Computed properties of K2Na2GeSe4 (Fddd)

This crystal was modelled from K2Ag2GeSe4 (Fddd) by replacing Ag by Na.

Structure relaxed by PBE in our DFT code. Also run on that structure: the hybrid HSEsol (VASP). Relaxed separately: the machine-learned potential SevenNet-l3i5+D3(BJ).

Computing times, on virtual CPUs of a shared Intel Xeon (Granite Rapids) server
Method | k-points | One run
PBE (our DFT code) | 4×4×4 | 2.3 min on 2 CPUs
r2SCAN (our DFT code) | 4×4×4 | 68 s on 2 CPUs
HSEsol (VASP) | 2×2×2 | not given
SevenNet-l3i5+D3(BJ) | n/a | under 1 s on 1 CPU
One run is the wall time to compute the 18-atom cell from scratch, at fixed geometry with those k-points, plus any analysis of its bands, orbitals and charges, which differs between methods.

A machine-learned potential finds that this structure, once disturbed, distorts and gains at least 5 meV per atom.

The crystal is orthorhombic (Fddd). Its primitive cell in fractional coordinates:
a, b, c = 7.386, 8.143, 11.257 Å; α, β, γ = 81.44°, 109.15°, 116.97°
K 0.6896 0 0.3792
K 0.3104 0 0.6208
K 0.0604 0.5 0.1208
K 0.4396 0.5 0.8792
Ge 0.5 0 0
Ge 0.25 0.5 0.5
Se 0.4756 0.2012 0.1223
Se 0.1521 0.7988 0.8777
Se 0.7256 0.2012 0.8777
Se 0.6467 0.7988 0.1223
Se 0.2744 0.2988 0.3777
Se 0.5979 0.7012 0.6223
Se 0.0244 0.2988 0.6223
Se 0.1033 0.7012 0.3777
Na 0.0954 0 0.1907
Na 0.9046 0 0.8093
Na 0.6546 0.5 0.3093
Na 0.8454 0.5 0.6907

Band gap (eV): PBE gives 1.45, HSEsol gives 2.33
Formation energy (eV/atom): PBE gives −0.949, SevenNet-l3i5+D3(BJ) gives −0.960
Volume per atom (Å³): PBE gives 31.67, SevenNet-l3i5+D3(BJ) gives 29.96
Harmonic-mean electron mass (m_e): PBE gives 0.252

In PBE the gap is nearly direct; the valence edge is mainly Se p; the conduction edge is mainly Se p and Ge s.

At 0 K, PBE finds a vibration that is very soft or unstable, though r2SCAN in our DFT code finds no imaginary vibration at the zone centre.